Relaxed structures: KScZr2O6

In KScZr2O6, every Zr atom was replaced by Ti, Sn, Hf or Pb. Each began in the structure of KScZr2O6, and the atoms and the lattice relaxed within its symmetry.

KScPb2O6 (Amm2), unstable to distortion according to a learned potential, relaxed in r2SCAN (VASP):
{"group": "Amm2", "cell": {"a": 8.437, "b": 5.889, "c": 6.151}, "sites": [["K", "2b", 0.5, 0, 0.9799], ["O", "2a", 0, 0, 0.5487], ["O", "2b", 0.5, 0, 0.4979], ["O", "8f", 0.2033, 0.2211, 0.791], ["Pb", "4c", 0.2504, 0, 0.4986], ["Sc", "2a", 0, 0, 0.8701]]}
